Relaxed structures: Ti2NbMoAl12

In Ti2NbMoAl12, one Al atom in 24 (site 5 of 6) was replaced by Ga or Ge. All runs used one cell of 32 atoms, in which the atoms and the lattice relaxed.

Ga substituting for Al (site 5 of 6) in Ti2NbMoAl12 (Pmmm), 1 in 24, relaxed in PBEsol (GPAW):
{"group": "Fmmm", "cell": {"a": 7.602, "b": 15.189, "c": 17.046}, "sites": [["Al", "4b", 0, 0, 0.5], ["Al", "8h", 0, 0.2497, 0.5], ["Al", "16j", 0.25, 0.25, 0.1239], ["Al", "16k", 0.25, 0.1267, 0.25], ["Al", "16m", 0, 0.1256, 0.3757], ["Al", "16m", 0, 0.1258, 0.1249], ["Al", "16n", 0.2497, 0, 0.375], ["Ga", "4a", 0, 0, 0], ["Mo", "8c", 0, 0.25, 0.25], ["Nb", "8i", 0, 0, 0.2499], ["Ti", "16o", 0.2486, 0.1249, 0]]}

Ge substituting for Al (site 5 of 6) in Ti2NbMoAl12 (Pmmm), 1 in 24, relaxed in PBEsol (GPAW):
{"group": "Fmmm", "cell": {"a": 7.598, "b": 15.174, "c": 17.048}, "sites": [["Al", "4b", 0, 0, 0.5], ["Al", "8h", 0, 0.2487, 0.5], ["Al", "16j", 0.25, 0.25, 0.1234], ["Al", "16k", 0.25, 0.1268, 0.25], ["Al", "16m", 0, 0.1254, 0.3761], ["Al", "16m", 0, 0.1261, 0.1257], ["Al", "16n", 0.2499, 0, 0.3743], ["Ge", "4a", 0, 0, 0], ["Mo", "8c", 0, 0.25, 0.25], ["Nb", "8i", 0, 0, 0.2502], ["Ti", "16o", 0.2451, 0.1236, 0]]}
